Relaxed structures: HfZr4C5

In HfZr4C5, one Zr atom in 12 (site 1 of 2) was replaced by Ti, Ta or W. All runs used one cell of 30 atoms, in which the atoms and the lattice relaxed.

HfZr4C5 (C2/m), relaxed in r2SCAN:
{"group": "C2/m", "cell": {"a": 5.752, "b": 3.321, "c": 13.699, "beta": 98.01}, "sites": [["C", "2d", 0, 0.5, 0.5], ["C", "4i", 0.0997, 0, 0.2991], ["C", "4i", 0.1993, 0.5, 0.0978], ["Hf", "2a", 0, 0, 0], ["Zr", "4i", 0.1004, 0.5, 0.8013], ["Zr", "4i", 0.2001, 0, 0.6004]]}

HfZr4C5 (C2/m), relaxed in PBEsol:
{"group": "C2/m", "cell": {"a": 5.701, "b": 3.293, "c": 13.577, "beta": 98.0}, "sites": [["C", "2d", 0, 0.5, 0.5], ["C", "4i", 0.0997, 0, 0.2991], ["C", "4i", 0.1993, 0.5, 0.098], ["Hf", "2a", 0, 0, 0], ["Zr", "4i", 0.1004, 0.5, 0.8013], ["Zr", "4i", 0.2001, 0, 0.6004]]}

HfZr4C5 (C2/m), relaxed in HSE06:
{"group": "C2/m", "cell": {"a": 5.732, "b": 3.309, "c": 13.65, "beta": 98.02}, "sites": [["C", "2d", 0, 0.5, 0.5], ["C", "4i", 0.0998, 0, 0.2993], ["C", "4i", 0.1995, 0.5, 0.0985], ["Hf", "2a", 0, 0, 0], ["Zr", "4i", 0.1003, 0.5, 0.801], ["Zr", "4i", 0.2001, 0, 0.6003]]}

Ti substituting for Zr (site 1 of 2) in HfZr4C5 (C2/m), 1 in 12, relaxed in r2SCAN:
30
Lattice="0.0001 5.7252 -0.0008 4.9584 2.8627 -0.0017 -1.6494 -0.9523 -13.4996" pbc="T T T"
C 0.003 0.002 -12.198
C 1.656 2.864 -12.203
C 3.309 5.727 -12.2
Zr 1.656 0.956 -10.829
Zr 0.003 3.819 -10.829
Zr 3.309 3.819 -10.829
C 0.002 1.91 -9.463
C 3.308 1.91 -9.464
C 1.655 4.772 -9.464
Zr 0.002 0.001 -8.096
Zr 1.655 2.864 -8.098
Zr 3.308 5.726 -8.098
C 1.655 0.955 -6.732
C 0.002 3.818 -6.733
C 3.308 3.818 -6.729
Zr -0.002 1.907 -5.365
Zr 3.307 1.913 -5.366
Zr 1.658 4.77 -5.366
C -0.033 0.02 -3.998
C 1.688 2.883 -3.999
C 3.307 5.686 -4
Zr 1.654 0.955 -2.681
Zr 0.001 3.817 -2.681
Ti 3.306 3.817 -2.686
C -0.031 1.89 -1.359
C 3.306 1.945 -1.359
C 1.685 4.753 -1.359
Hf 1.657 2.865 -0.03
Hf 4.954 2.865 -0.031
Hf 3.306 5.72 -0.031

Ti substituting for Zr (site 1 of 2) in HfZr4C5 (C2/m), 1 in 12, relaxed in PBEsol:
30
Lattice="-0.0008 5.6769 -0.0012 4.9151 2.8377 -0.0024 -1.6335 -0.9431 -13.3801" pbc="T T T"
C 0.004 0.002 -12.089
C 1.642 2.841 -12.093
C 3.281 5.679 -12.092
Zr 1.642 0.949 -10.732
Zr 0.004 3.787 -10.732
Zr 3.28 3.786 -10.733
C 0.003 1.894 -9.379
C 3.28 1.894 -9.38
C 1.641 4.732 -9.38
Zr 0.002 0.002 -8.024
Zr 1.642 2.84 -8.026
Zr 3.279 5.677 -8.027
C 1.641 0.947 -6.672
C 0.002 3.786 -6.672
C 3.279 3.786 -6.67
Zr 0 1.892 -5.318
Zr 3.279 1.895 -5.319
Zr 1.642 4.731 -5.319
C -0.033 0.021 -3.962
C 1.675 2.859 -3.963
C 3.278 5.637 -3.964
Zr 1.639 0.947 -2.66
Zr 0.001 3.785 -2.66
Ti 3.278 3.785 -2.663
C -0.032 1.874 -1.351
C 3.277 1.929 -1.352
C 1.671 4.712 -1.352
Hf -0.003 0.002 -0.029
Hf 1.641 2.84 -0.03
Hf 3.276 5.673 -0.032

Ti substituting for Zr (site 1 of 2) in HfZr4C5 (C2/m), 1 in 12, relaxed in HSE06:
30
Lattice="0.0004 5.7046 -0.0007 4.9409 2.8526 -0.0015 -1.644 -0.9491 -13.4502" pbc="T T T"
C 0.003 0.001 -12.144
C 1.65 2.854 -12.149
C 3.297 5.707 -12.146
Zr 1.649 0.952 -10.784
Zr 0.003 3.805 -10.784
Zr 3.297 3.805 -10.784
C 0.002 1.903 -9.425
C 3.296 1.903 -9.425
C 1.65 4.755 -9.425
Zr 0.002 0.001 -8.065
Zr 1.649 2.854 -8.066
Zr 3.296 5.706 -8.067
C 1.649 0.951 -6.707
C 0.002 3.804 -6.707
C 3.296 3.804 -6.704
Zr -0.001 1.901 -5.347
Zr 3.295 1.906 -5.348
Zr 1.651 4.753 -5.348
C -0.035 0.021 -3.986
C 1.684 2.874 -3.987
C 3.295 5.664 -3.988
Zr 1.648 0.951 -2.677
Zr 0.001 3.804 -2.677
Ti 3.295 3.804 -2.681
C -0.033 1.882 -1.365
C 3.294 1.941 -1.365
C 1.681 4.735 -1.365
Hf -0.004 0.002 -0.029
Hf 1.651 2.854 -0.029
Hf 3.294 5.701 -0.03

Ta substituting for Zr (site 1 of 2) in HfZr4C5 (C2/m), 1 in 12, relaxed in r2SCAN:
30
Lattice="-0.0008 5.73 0.0001 4.961 2.8643 0.0002 -1.654 -0.9549 -13.5085" pbc="T T T"
C 0 0 -12.211
C 1.653 2.864 -12.211
C 3.307 5.729 -12.21
Zr 1.654 0.956 -10.827
Zr 0.001 3.819 -10.827
Zr 3.306 3.819 -10.827
C 0 1.91 -9.469
C 3.307 1.91 -9.469
C 1.653 4.774 -9.469
Zr -0.002 0.001 -8.107
Zr 1.655 2.865 -8.107
Zr 3.306 5.727 -8.107
C 1.653 0.955 -6.732
C -0.001 3.82 -6.732
C 3.307 3.82 -6.732
Zr 0 1.91 -5.387
Zr 1.652 4.775 -5.387
Zr 3.306 7.638 -5.387
C -0.044 0.025 -3.994
C 1.697 2.89 -3.993
C 3.306 5.679 -3.993
Zr 1.654 0.955 -2.683
Zr -0.001 3.82 -2.683
Ta 3.307 3.819 -2.688
C -0.04 1.887 -1.367
C 3.307 1.955 -1.366
C 1.693 4.752 -1.366
Hf 0.001 0 -0.011
Hf 1.654 2.865 -0.01
Hf 3.307 5.73 -0.01

Ta substituting for Zr (site 1 of 2) in HfZr4C5 (C2/m), 1 in 12, relaxed in PBEsol:
30
Lattice="-0.0016 5.6823 -0.0001 4.9186 2.8397 -0.0003 -1.6389 -0.9462 -13.3927" pbc="T T T"
C 0.001 0.001 -12.101
C 1.639 2.841 -12.102
C 3.279 5.682 -12.101
Zr 1.64 0.949 -10.735
Zr 0.001 3.788 -10.735
Zr 3.278 3.787 -10.735
C 0 1.894 -9.387
C 3.279 1.894 -9.387
C 1.639 4.735 -9.387
Zr -0.001 0.001 -8.037
Zr 1.641 2.842 -8.037
Zr 3.278 5.679 -8.037
C 1.639 0.947 -6.677
C -0.001 3.788 -6.677
C 3.279 3.788 -6.676
Zr 0.001 1.895 -5.339
Zr 1.637 4.736 -5.338
Zr 3.277 7.574 -5.339
C -0.039 0.023 -3.964
C 1.678 2.863 -3.964
C 3.278 5.636 -3.964
Zr 1.639 0.947 -2.661
Zr -0.001 3.788 -2.661
Ta 3.279 3.787 -2.665
C -0.037 1.873 -1.354
C 3.279 1.935 -1.354
C 1.675 4.714 -1.354
Hf 1.638 2.84 -0.013
Hf 0 5.682 -0.013
Hf 3.278 5.683 -0.013

Ta substituting for Zr (site 1 of 2) in HfZr4C5 (C2/m), 1 in 12, relaxed in HSE06:
30
Lattice="-0.0003 5.7097 0.0003 4.9443 2.8546 0.0006 -1.6493 -0.9523 -13.4624" pbc="T T T"
C -0.001 0 -12.159
C 1.647 2.854 -12.159
C 3.295 5.709 -12.159
Zr 1.648 0.953 -10.784
Zr 0.001 3.805 -10.784
Zr 3.294 3.805 -10.784
C -0.001 1.903 -9.433
C 3.295 1.903 -9.432
C 1.647 4.757 -9.432
Zr -0.003 0 -8.079
Zr 1.649 2.855 -8.078
Zr 3.295 5.707 -8.078
C 1.647 0.951 -6.709
C -0.001 3.806 -6.709
C 3.296 3.806 -6.709
Zr 0 1.903 -5.372
Zr 1.646 4.758 -5.372
Zr 3.295 7.611 -5.371
C -0.043 0.024 -3.985
C 1.69 2.879 -3.984
C 3.295 5.661 -3.984
Zr 1.648 0.951 -2.679
Zr -0.001 3.806 -2.679
Ta 3.296 3.806 -2.684
C -0.039 1.881 -1.37
C 3.296 1.947 -1.37
C 1.686 4.736 -1.37
Hf 1.648 2.855 -0.008
Hf 0.001 5.71 -0.008
Hf 3.297 5.711 -0.008

W substituting for Zr (site 1 of 2) in HfZr4C5 (C2/m), 1 in 12, relaxed in r2SCAN:
30
Lattice="0.0004 5.7164 0.001 4.9511 2.8585 0.002 -1.6544 -0.9552 -13.4793" pbc="T T T"
C -0.003 -0.002 -12.193
C 1.646 2.856 -12.199
C 3.298 5.715 -12.191
Zr 1.647 0.953 -10.804
Zr -0.001 3.808 -10.804
Zr 3.297 3.809 -10.803
C -0.003 1.904 -9.448
C 3.298 1.904 -9.447
C 1.648 4.762 -9.447
Zr -0.005 0.001 -8.086
Zr 1.651 2.859 -8.086
Zr 3.299 5.712 -8.084
C 1.648 0.951 -6.706
C -0.002 3.809 -6.706
C 3.3 3.81 -6.703
Zr 0.002 1.906 -5.368
Zr 1.647 4.764 -5.367
Zr 3.299 7.619 -5.366
C -0.069 0.037 -3.962
C 1.715 2.896 -3.961
C 3.299 5.639 -3.96
Zr 1.648 0.953 -2.67
Zr -0.001 3.809 -2.67
W 3.299 3.81 -2.707
C -0.048 1.878 -1.381
C 3.301 1.962 -1.381
C 1.699 4.736 -1.381
Hf -0.001 0.001 -0.018
Hf 1.651 2.859 -0.017
Hf 3.301 5.715 -0.017

W substituting for Zr (site 1 of 2) in HfZr4C5 (C2/m), 1 in 12, relaxed in PBEsol:
30
Lattice="0.0013 5.6679 0.0008 4.9105 2.8351 0.0017 -1.6403 -0.947 -13.3693" pbc="T T T"
C -0.003 -0.002 -12.089
C 1.634 2.832 -12.094
C 3.272 5.667 -12.088
Zr 1.634 0.946 -10.716
Zr 0.001 3.776 -10.716
Zr 3.27 3.777 -10.715
C -0.002 1.888 -9.37
C 3.271 1.888 -9.369
C 1.635 4.723 -9.369
Zr -0.005 0.001 -8.019
Zr 1.638 2.835 -8.019
Zr 3.272 5.664 -8.017
C 1.635 0.944 -6.654
C -0.001 3.778 -6.654
C 3.273 3.779 -6.65
Zr 0.002 1.89 -5.321
Zr 1.632 4.724 -5.321
Zr 3.273 7.553 -5.32
C -0.061 0.033 -3.934
C 1.696 2.868 -3.934
C 3.273 5.599 -3.932
Zr 1.636 0.945 -2.653
Zr 0 3.778 -2.653
W 3.273 3.779 -2.673
C -0.048 1.861 -1.371
C 3.274 1.946 -1.371
C 1.686 4.696 -1.371
Hf 1.636 2.833 -0.02
Hf 0.004 5.667 -0.02
Hf 3.275 5.671 -0.019

W substituting for Zr (site 1 of 2) in HfZr4C5 (C2/m), 1 in 12, relaxed in HSE06:
30
Lattice="-0.0006 5.6958 0.0008 4.9318 2.8474 0.0017 -1.6473 -0.9511 -13.4277" pbc="T T T"
C -0.003 -0.001 -12.138
C 1.64 2.845 -12.144
C 3.285 5.694 -12.136
Zr 1.641 0.949 -10.757
Zr -0.002 3.794 -10.757
Zr 3.284 3.795 -10.757
C -0.003 1.897 -9.408
C 3.286 1.897 -9.407
C 1.641 4.745 -9.407
Zr -0.005 0.001 -8.054
Zr 1.645 2.849 -8.054
Zr 3.286 5.691 -8.052
C 1.642 0.948 -6.679
C -0.003 3.796 -6.679
C 3.287 3.796 -6.677
Zr 0.002 1.9 -5.352
Zr 1.641 4.747 -5.35
Zr 3.287 7.591 -5.349
C -0.07 0.038 -3.949
C 1.71 2.886 -3.949
C 3.286 5.616 -3.948
Zr 1.642 0.95 -2.665
Zr -0.001 3.795 -2.665
W 3.287 3.796 -2.702
C -0.05 1.87 -1.387
C 3.288 1.956 -1.387
C 1.694 4.718 -1.387
Hf -0.001 0 -0.016
Hf 1.643 2.847 -0.015
Hf 3.287 5.694 -0.015
